Orthorhombic Li2GaAlGe2 from first principles

Li2GaAlGe2 was modelled from Li2GaAlGe2 (R3m; itself made from LiAlGe by substitution) by rearranging the Al and Ga atoms into a pattern of space group Ima2.

The geometry is from PBE (GPAW, 350 eV cutoff) under symmetry constraints. Single-point runs followed with r2SCAN (VASP). Values from the machine-learned potential PET-OMat-S follow a separate relaxation.

Computing times, on virtual CPUs of a shared server
Method | k-points | One run
PBE (GPAW) | 3×3×3 | 3 min on 2 CPUs
r2SCAN (VASP) | 3×3×3 | not given
PET-OMat-S | n/a | under 1 s on 1 CPU
One run is the wall time to compute the 24-atom cell from scratch, at fixed geometry with those k-points, plus any analysis of its bands, orbitals and charges, which differs between methods.

Property | Method and value
Band gap (eV) | PBE gives 0.00, r2SCAN gives 0.24
Formation energy (eV/atom) | PBE gives −0.270, PET-OMat-S gives −0.289
Volume per atom (Å³) | PBE gives 18.35, PET-OMat-S gives 18.25
Bulk modulus (GPa) | PET-OMat-S gives 61

It has no band gap in PBE.

At 0 K, PET-OMat-S finds no imaginary vibration at the zone centre.

data_Li2GaAlGe2
_symmetry_space_group_name_H-M 'Ima2'
_symmetry_Int_Tables_number 46
_cell_length_a 8.538
_cell_length_b 8.539
_cell_length_c 12.079
_cell_angle_alpha 90
_cell_angle_beta 90
_cell_angle_gamma 90
loop_
_atom_site_label
_atom_site_fract_x
_atom_site_fract_y
_atom_site_fract_z
Li1 0.25 0.2484 0.4991
Li2 0 0 0.7481
Li3 0.75 0.2475 0.4992
Li4 0 0 0.2501
Al1 0 0 0.9989
Al2 0.25 0.7496 0.2491
Ga1 0.25 0.2505 0.2491
Ga2 0 0 0.4992
Ge1 0.25 0.5018 0.375
Ge2 0.5014 0.2485 0.1241
Ge3 0.75 0.0012 0.3733